Crystal record: SnCd2S3 (I4/mmm)

SnCd2S3 was built from SnGe2Te3 (I4/mmm; itself made from GeTe by substitution) by replacing Ge by Cd, then replacing Te by S.

How was it computed?
We optimised the atoms and lattice with plane-wave PBE in GPAW, keeping the symmetry. For comparison we relaxed it with the machine-learned potential PET-OMAD-S and PBEsol (VASP).

Computing times, on virtual CPUs of a shared server
Method | k-points | One run
PBE (GPAW) | 10×10×10 | 3.1 min on 8 CPUs
PBEsol (VASP) | 10×10×10 | not given
r2SCAN (VASP) | 10×10×10 | not given
PET-OMAD-S | n/a | under 1 s on 1 CPU
One run is the wall time to compute the 6-atom cell from scratch, at fixed geometry with those k-points, plus any analysis of its bands, orbitals and charges, which differs between methods.

The density of states is a broadened average over interpolated bands, and can be 20% or more from the value at the Fermi level itself. The orbitals' densities at the program's own Fermi level add up to more than the PBE density of states. Two such values in three are over 10% too low, and some by half. The formation energy's elemental references include the S8 molecule.

Where are the atoms?
The crystal is tetragonal (I4/mmm). Its primitive cell in JSON:
{"lattice_angstrom": [[0.0, -3.9832, 0.0], [-3.9832, 0.0, 0.0], [1.9916, -1.9916, -8.3326]], "species": ["Cd", "Cd", "Sn", "S", "S", "S"], "fractional": [[0.8314, 0.1686, 0.3371], [0.1686, 0.8314, 0.6629], [0.5, 0.5, 0.0], [0.0, 0.0, 0.0], [0.6705, 0.3295, 0.6591], [0.3295, 0.6705, 0.3409]]}

What is known of its stability?
At 0 K, PET-OMAD-S finds no imaginary vibration in a supercell of 24 atoms.

What does the calculation predict?
Formation energy (eV/atom): PBE gives −0.467, PET-OMAD-S gives −0.511, PBEsol gives −0.494
Volume per atom (Å³): PBE gives 22.03, PET-OMAD-S gives 20.91, PBEsol gives 20.99
Bulk modulus (GPa): PET-OMAD-S gives 71
Density of states at E_F (states/eV per atom): PBE gives 0.13, PBEsol gives 0.14

It has no band gap in PBE. Local-orbital LDA in the program SIESTA disagrees on the formation energy, giving −0.698 eV/atom.